Relaxed structures: InGaAl2Sb4

In InGaAl2Sb4, every In atom was replaced by Ti, Tl or Bi. Each began in the structure of InGaAl2Sb4, and the atoms and the lattice relaxed within its symmetry.

BiGaAl2Sb4 (P-4m2), held on the lattice of InGaAl2Sb4, relaxed in PBE:
{"group": "P-4m2", "cell": {"a": 4.472, "c": 12.633}, "sites": [["Al", "2e", 0, 0, 0.2708], ["Bi", "1b", 0.5, 0.5, 0], ["Ga", "1c", 0.5, 0.5, 0.5], ["Sb", "2g", 0, 0.5, 0.3848], ["Sb", "2g", 0, 0.5, 0.8411]]}
